Relaxed structures: AgCuAl3

A uniaxial stress strained AgCuAl3 along [100]. Positive strain is tensile. Indices refer to the conventional cell of the ordered crystal (P2/m). The atoms and the rest of the lattice relaxed, so that the only stress is the imposed one.

AgCuAl3 (P2/m), -0.5% uniaxial strain along [100], relaxed in PBEsol (GPAW):
{"group": "P2/m", "cell": {"a": 5.266, "b": 4.147, "c": 7.42, "beta": 93.75}, "sites": [["Ag", "2m", 0.1982, 0, 0.3326], ["Al", "1a", 0, 0, 0], ["Al", "1f", 0, 0.5, 0.5], ["Al", "2m", 0.3202, 0, 0.6877], ["Al", "2n", 0.3708, 0.5, 0.1542], ["Cu", "2n", 0.1457, 0.5, 0.8397]]}

AgCuAl3 (P2/m), +0.5% uniaxial strain along [100], relaxed in PBEsol (GPAW):
{"group": "P2/m", "cell": {"a": 5.309, "b": 4.1, "c": 7.499, "beta": 97.32}, "sites": [["Ag", "2m", 0.2289, 0, 0.3352], ["Al", "1a", 0, 0, 0], ["Al", "1f", 0, 0.5, 0.5], ["Al", "2m", 0.2937, 0, 0.6944], ["Al", "2n", 0.3847, 0.5, 0.1516], ["Cu", "2n", 0.1279, 0.5, 0.8416]]}

AgCuAl3 (P2/m), +1% uniaxial strain along [100], relaxed in PBEsol (GPAW):
{"group": "P2/m", "cell": {"a": 5.335, "b": 4.095, "c": 7.493, "beta": 97.57}, "sites": [["Ag", "2m", 0.2325, 0, 0.3361], ["Al", "1a", 0, 0, 0], ["Al", "1f", 0, 0.5, 0.5], ["Al", "2m", 0.2915, 0, 0.6955], ["Al", "2n", 0.3856, 0.5, 0.1515], ["Cu", "2n", 0.1268, 0.5, 0.8419]]}

AgCuAl3 (P2/m), +1% uniaxial strain along [100], other dimensions held, relaxed in PBEsol (GPAW):
{"group": "P2/m", "cell": {"a": 5.336, "b": 4.105, "c": 7.506, "beta": 97.11}, "sites": [["Ag", "2m", 0.2281, 0, 0.3345], ["Al", "1a", 0, 0, 0], ["Al", "1f", 0, 0.5, 0.5], ["Al", "2m", 0.2946, 0, 0.6939], ["Al", "2n", 0.384, 0.5, 0.1513], ["Cu", "2n", 0.1289, 0.5, 0.8415]]}
